Relaxed structures: SiC

One point defect at a time was put into SiC: Si vacancy; C-on-Si antisite. The perfect cell has 36 atoms. Its lattice was held, and the atoms relaxed.

SiC (P63mc), relaxed in PBEsol+D3(BJ) (SIESTA):
{"group": "P6_3mc", "cell": {"a": 3.071, "c": 5.039}, "sites": [["C", "2b", "1/3", "2/3", 0.9997], ["Si", "2b", "1/3", "2/3", 0.3753]]}

A neutral Si vacancy in SiC (P63mc), 36-atom cell, spin-polarized, relaxed in r2SCAN (VASP):
{"group": "R3m", "cell": {"a": 9.223, "c": 15.141}, "sites": [["C", "3a", 0, 0, 0.2659], ["C", "3a", 0, 0, 0.6104], ["C", "3a", 0, 0, 0.9444], ["C", "9b", 0.09, 0.545, 0.1152], ["C", "9b", 0.1109, 0.5554, 0.7776], ["C", "9b", 0.1109, 0.5554, 0.4443], ["C", "18c", 0, 0.3337, 0.6113], ["Si", "3a", 0, 0, 0.0702], ["Si", "3a", 0, 0, 0.7362], ["Si", "9b", 0.1099, 0.555, 0.9038], ["Si", "9b", 0.1105, 0.5553, 0.2367], ["Si", "9b", 0.1111, 0.2222, 0.9028], ["Si", "18c", 0.003, 0.3337, 0.0686]]}

A neutral Si vacancy in SiC (P63mc), 36-atom cell, spin-polarized, relaxed in PBEsol+D3(BJ) (SIESTA) (doubtful):
{"group": "R3m", "cell": {"a": 9.214, "c": 15.117}, "sites": [["C", "3a", 0, 0, 0.2702], ["C", "3a", 0, 0, 0.61], ["C", "3a", 0, 0, 0.9447], ["C", "9b", 0.0928, 0.5464, 0.1135], ["C", "9b", 0.1109, 0.2218, 0.1117], ["C", "9b", 0.1111, 0.2221, 0.7775], ["C", "18c", 0.0009, 0.334, 0.6111], ["Si", "3a", 0, 0, 0.0705], ["Si", "3a", 0, 0, 0.7356], ["Si", "9b", 0.1099, 0.555, 0.905], ["Si", "9b", 0.1108, 0.5554, 0.2358], ["Si", "9b", 0.1109, 0.2217, 0.9026], ["Si", "18c", 0.0029, 0.3336, 0.0686]]}

A neutral C-on-Si antisite in SiC (P63mc), 36-atom cell, relaxed in r2SCAN (VASP):
{"group": "R3m", "cell": {"a": 9.223, "c": 15.141}, "sites": [["C", "3a", 0, 0, 0.2904], ["C", "3a", 0, 0, 0.4026], ["C", "3a", 0, 0, 0.6119], ["C", "3a", 0, 0, 0.9445], ["C", "9b", 0.0998, 0.1996, 0.4399], ["C", "9b", 0.11, 0.2199, 0.1127], ["C", "9b", 0.111, 0.222, 0.7775], ["C", "18c", 0.0012, 0.3335, 0.6102], ["Si", "3a", 0, 0, 0.0697], ["Si", "3a", 0, 0, 0.7363], ["Si", "9b", 0.1091, 0.2181, 0.5677], ["Si", "9b", 0.1102, 0.2204, 0.2394], ["Si", "9b", 0.1109, 0.2218, 0.9025], ["Si", "18c", 0.0041, 0.3352, 0.0691]]}

A neutral C-on-Si antisite in SiC (P63mc), 36-atom cell, relaxed in PBEsol+D3(BJ) (SIESTA):
{"group": "R3m", "cell": {"a": 9.214, "c": 15.117}, "sites": [["C", "3a", 0, 0, 0.2917], ["C", "3a", 0, 0, 0.4026], ["C", "3a", 0, 0, 0.6119], ["C", "3a", 0, 0, 0.9444], ["C", "9b", 0.0988, 0.1975, 0.4394], ["C", "9b", 0.1099, 0.2199, 0.1129], ["C", "9b", 0.1111, 0.2221, 0.7774], ["C", "18c", 0.0013, 0.3334, 0.6102], ["Si", "3a", 0, 0, 0.0696], ["Si", "3a", 0, 0, 0.7362], ["Si", "9b", 0.1091, 0.2182, 0.5673], ["Si", "9b", 0.11, 0.2199, 0.2395], ["Si", "9b", 0.1109, 0.2219, 0.9026], ["Si", "18c", 0.0042, 0.3355, 0.0692]]}
